Relaxed structures: Ge3Si7

Biaxial strain was applied to Ge3Si7 in the (010) plane. Positive strain is tensile. Indices refer to the conventional cell of the ordered crystal (Cm). On the cubic axes of the simpler crystal in which Si and Ge aren't told apart, (010) is of the type {110}. The atoms and the rest of the lattice relaxed, so that the only stress is the imposed one.

Ge3Si7 (R3m), relaxed in PBEsol (GPAW):
{"group": "R3m", "cell": {"a": 3.897, "c": 47.692}, "sites": [["Ge", "3a", 0, 0, 0.0494], ["Ge", "3a", 0, 0, 0.4995], ["Ge", "3a", 0, 0, 0.8512], ["Si", "3a", 0, 0, 0.0999], ["Si", "3a", 0, 0, 0.2508], ["Si", "3a", 0, 0, 0.3003], ["Si", "3a", 0, 0, 0.4491], ["Si", "3a", 0, 0, 0.6496], ["Si", "3a", 0, 0, 0.6989], ["Si", "3a", 0, 0, 0.9016]]}

Ge3Si7 (R3m), -1.6% biaxial strain in the (010) plane, relaxed in PBEsol (GPAW):
{"group": "Cm", "cell": {"a": 6.641, "b": 3.932, "c": 15.799, "beta": 98.06}, "sites": [["Ge", "2a", 0.0509, 0, 0.1477], ["Ge", "2a", 0.3524, 0.5, 0.5532], ["Ge", "2a", 0.4981, 0, 0.4987], ["Si", "2a", 0.099, 0, 0.3001], ["Si", "2a", 0.1506, 0.5, 0.9484], ["Si", "2a", 0.1981, 0.5, 0.097], ["Si", "2a", 0.2515, 0, 0.752], ["Si", "2a", 0.2992, 0, 0.9012], ["Si", "2a", 0.4003, 0.5, 0.7051], ["Si", "2a", 0.4501, 0, 0.3467]]}

Ge3Si7 (R3m), -0.8% biaxial strain in the (010) plane, relaxed in PBEsol (GPAW):
{"group": "Cm", "cell": {"a": 6.695, "b": 3.913, "c": 15.928, "beta": 98.06}, "sites": [["Ge", "2a", 0.05, 0, 0.1479], ["Ge", "2a", 0.3517, 0.5, 0.5534], ["Ge", "2a", 0.4988, 0, 0.4985], ["Si", "2a", 0.0995, 0, 0.2999], ["Si", "2a", 0.15, 0.5, 0.9486], ["Si", "2a", 0.1985, 0.5, 0.0968], ["Si", "2a", 0.2511, 0, 0.7522], ["Si", "2a", 0.2997, 0, 0.901], ["Si", "2a", 0.401, 0.5, 0.7049], ["Si", "2a", 0.4496, 0, 0.347]]}

Ge3Si7 (R3m), +0.8% biaxial strain in the (010) plane, relaxed in PBEsol (GPAW):
{"group": "Cm", "cell": {"a": 6.803, "b": 3.881, "c": 16.185, "beta": 98.06}, "sites": [["Ge", "2a", 0, 0.5, 0.4983], ["Ge", "2a", 0.0487, 0, 0.1482], ["Ge", "2a", 0.3507, 0.5, 0.5536], ["Si", "2a", 0.1003, 0, 0.2995], ["Si", "2a", 0.1492, 0.5, 0.949], ["Si", "2a", 0.1992, 0.5, 0.0965], ["Si", "2a", 0.2505, 0, 0.7526], ["Si", "2a", 0.3007, 0, 0.9006], ["Si", "2a", 0.4021, 0.5, 0.7045], ["Si", "2a", 0.4486, 0, 0.3473]]}

Ge3Si7 (R3m), +1.6% biaxial strain in the (010) plane, relaxed in PBEsol (GPAW):
{"group": "Cm", "cell": {"a": 6.857, "b": 3.867, "c": 16.313, "beta": 98.06}, "sites": [["Ge", "2a", 0.0005, 0.5, 0.4982], ["Ge", "2a", 0.0482, 0, 0.1483], ["Ge", "2a", 0.3502, 0.5, 0.5537], ["Si", "2a", 0.1006, 0, 0.2994], ["Si", "2a", 0.1489, 0.5, 0.9491], ["Si", "2a", 0.1996, 0.5, 0.0963], ["Si", "2a", 0.2502, 0, 0.7528], ["Si", "2a", 0.3011, 0, 0.9005], ["Si", "2a", 0.4025, 0.5, 0.7044], ["Si", "2a", 0.4482, 0, 0.3475]]}

Ge3Si7 (R3m), +1.6% biaxial strain in the (010) plane, other dimensions held, relaxed in PBEsol (GPAW):
{"group": "Cm", "cell": {"a": 6.857, "b": 3.897, "c": 16.313, "beta": 98.06}, "sites": [["Ge", "2a", 0.1495, 0, 0.4464], ["Ge", "2a", 0.4514, 0.5, 0.8519], ["Ge", "2a", 0.4998, 0, 0.5017], ["Si", "2a", 0.0515, 0.5, 0.6526], ["Si", "2a", 0.0978, 0, 0.2955], ["Si", "2a", 0.1992, 0.5, 0.0994], ["Si", "2a", 0.2496, 0.5, 0.2473], ["Si", "2a", 0.3007, 0, 0.9036], ["Si", "2a", 0.3509, 0, 0.051], ["Si", "2a", 0.3997, 0.5, 0.7006]]}
